Crystal record: Hf6TiC7 (R-3m)

Hf6TiC7 was derived from Hf6ZrC7 (R-3m; itself made from HfC by substitution) by replacing Zr by Ti.

Structure relaxed by PBE in the program VASP. Relaxed separately: the machine-learned potential SevenNet-0.

Computing times, on virtual CPUs of a shared server
Method | k-points | One run
PBE (VASP) | 10×10×10 | 2.7 min on 12 CPUs
r2SCAN (VASP) | 10×10×10 | 6.7 min on 16 CPUs
SevenNet-0 | n/a | 1.3 s on 1 CPU
One run is the wall time to compute the 14-atom cell from scratch, at fixed geometry with those k-points, plus any analysis of its bands, orbitals and charges, which differs between methods.

The density of states is a broadened average over interpolated bands, and can be 20% or more from the value at the Fermi level itself. The formation energy's elemental references include diamond-cubic C.

Property | PBE | SevenNet-0
Formation energy (eV/atom) | −0.977 | −0.970
Volume per atom (Å³) | 12.23 | 12.25
Bulk modulus (GPa) | n/a | 251
Density of states within 0.4 eV of E_F (states/eV per atom) | 0.16 | n/a

It has no band gap in PBE, and the states at the Fermi level are mainly C p and Hf d.

At 0 K, SevenNet-0 finds no imaginary vibration in a supercell of 56 atoms.

The crystal is trigonal, R-3m (No. 166, hexagonal axes), with a = 3.261 Å, c = 55.752 Å. Its sites are C 6c (0, 0, 0.4299), 6c (0, 0, 0.1448), 6c (0, 0, 0.2850), 3a (0, 0, 0); Ti 3b (0, 0, 1/2); Hf 6c (0, 0, 0.0725), 6c (0, 0, 0.2125), 6c (0, 0, 0.3575).